Relaxed structures: InAl5As3Sb3

In InAl5As3Sb3, every Sb atom was replaced by P or Bi. Each began in the structure of InAl5As3Sb3, and the atoms and the lattice relaxed within its symmetry.

InAl5As3Sb3 (P3m1), relaxed in rev-vdW-DF2 (VASP):
{"group": "P3m1", "cell": {"a": 4.266, "c": 20.909}, "sites": [["Al", "1a", 0, 0, 0.001], ["Al", "1a", 0, 0, 0.5027], ["Al", "1b", "1/3", "2/3", 0.175], ["Al", "1c", "2/3", "1/3", 0.3285], ["Al", "1c", "2/3", "1/3", 0.8274], ["As", "1b", "1/3", "2/3", 0.5369], ["As", "1c", "2/3", "1/3", 0.2098], ["As", "1c", "2/3", "1/3", 0.7096], ["In", "1b", "1/3", "2/3", 0.6646], ["Sb", "1a", 0, 0, 0.3745], ["Sb", "1a", 0, 0, 0.8731], ["Sb", "1b", "1/3", "2/3", 0.0469]]}

InAl5As3Sb3 (P3m1), relaxed in LAK (VASP):
{"group": "P3m1", "cell": {"a": 4.301, "c": 21.094}, "sites": [["Al", "1a", 0, 0, 0.0009], ["Al", "1a", 0, 0, 0.5024], ["Al", "1b", "1/3", "2/3", 0.1748], ["Al", "1c", "2/3", "1/3", 0.3282], ["Al", "1c", "2/3", "1/3", 0.8273], ["As", "1b", "1/3", "2/3", 0.5373], ["As", "1c", "2/3", "1/3", 0.2101], ["As", "1c", "2/3", "1/3", 0.7101], ["In", "1b", "1/3", "2/3", 0.6654], ["Sb", "1a", 0, 0, 0.3741], ["Sb", "1a", 0, 0, 0.8729], ["Sb", "1b", "1/3", "2/3", 0.0465]]}

InAl5As3Bi3 (P3m1), relaxed in rev-vdW-DF2 (VASP):
{"group": "P3m1", "cell": {"a": 4.335, "c": 21.314}, "sites": [["Al", "1a", 0, 0, 0], ["Al", "1a", 0, 0, 0.5059], ["Al", "1b", "1/3", "2/3", 0.1787], ["Al", "1c", "2/3", "1/3", 0.3279], ["Al", "1c", "2/3", "1/3", 0.8219], ["As", "1b", "1/3", "2/3", 0.5382], ["As", "1c", "2/3", "1/3", 0.2113], ["As", "1c", "2/3", "1/3", 0.7064], ["Bi", "1a", 0, 0, 0.3764], ["Bi", "1a", 0, 0, 0.8708], ["Bi", "1b", "1/3", "2/3", 0.0487], ["In", "1b", "1/3", "2/3", 0.6638]]}

InAl5As3Bi3 (P3m1), relaxed in LAK (VASP):
{"group": "P3m1", "cell": {"a": 4.377, "c": 21.532}, "sites": [["Al", "1a", 0, 0, 0.5057], ["Al", "1a", 0, 0, 0], ["Al", "1b", "1/3", "2/3", 0.1785], ["Al", "1c", "2/3", "1/3", 0.3276], ["Al", "1c", "2/3", "1/3", 0.8216], ["As", "1b", "1/3", "2/3", 0.5388], ["As", "1c", "2/3", "1/3", 0.2117], ["As", "1c", "2/3", "1/3", 0.7069], ["Bi", "1a", 0, 0, 0.3759], ["Bi", "1a", 0, 0, 0.8704], ["Bi", "1b", "1/3", "2/3", 0.0483], ["In", "1b", "1/3", "2/3", 0.6645]]}
